Monoclinic YPd2Au8 from first principles

The starting structure is a calculated one from the Alexandria database (agm003528070).

r2SCAN: meta-GGA DFT (our DFT code), gave the structure
HSE06: hybrid DFT (our DFT code), at the r2SCAN geometry
PBEsol: plane-wave DFT (our DFT code), relaxed for itself
PET-OMAD-S: machine-learned potential, relaxed for itself

Computing times, on virtual CPUs of a shared AMD EPYC server
Method | k-points | One run
r2SCAN (our DFT code) | 7×5×7 | 2.6 min on 1 CPU
r2SCAN (VASP) | 7×5×7 | not given
PBEsol (our DFT code) | 7×5×7 | 97 s on 1 CPU
MGGAC (VASP) | 7×5×7 | not given
r2SCAN+rVV10+SOC (our DFT code) | 7×5×7 | 89 s on 6 CPUs
HSE06 (our DFT code) | 7×5×7 | 66 s on 12 CPUs
PET-OMAD-S | n/a | under 1 s on 1 CPU
One run is the wall time to compute the 11-atom cell from scratch, at fixed geometry with those k-points, plus any analysis of its bands, orbitals and charges, which differs between methods.

HSE06 tends to make a metal's bands too wide and its moments too large, so a GGA is often nearer to measurement. The density of states is a broadened average over interpolated bands, and can be 20% or more from the value at the Fermi level itself.

The crystal is monoclinic (C2/m). Its primitive cell in extended XYZ format, in Å:
11
Lattice="0 4.1085 0 -1.6604 0 6.3306 7.5222 -2.0542 -0.0014" pbc="T T T"
Y 0 0 0
Pd 3.521 0 2.318
Pd 2.341 2.054 4.011
Au 0.704 0 2.888
Au 5.157 2.054 3.441
Au 1.258 0 5.785
Au 4.604 2.054 0.544
Au 4.053 0 5.104
Au 1.809 2.054 1.225
Au 6.311 0 1.772
Au -0.449 2.054 4.557

At 0 K, PBEsol finds no imaginary vibration at the zone centre.

Property | r2SCAN | HSE06 | PBEsol | PET-OMAD-S
Formation energy (eV/atom) | −0.326 | n/a | −0.304 | −0.309
Volume per atom (Å³) | 17.79 | n/a | 17.23 | 17.14
Bulk modulus (GPa) | n/a | n/a | 158 | 155
Density of states within 0.4 eV of E_F (states/eV per atom) | 0.37 | 0.30 | 0.39 | n/a
Shear modulus (GPa) | n/a | n/a | 34 | 36
Debye temperature from elasticity (K) | n/a | n/a | 187 | 192
Highest phonon at Γ (cm⁻¹) | n/a | n/a | 190 | 194

It has no band gap in r2SCAN. It has none in HSE06 either.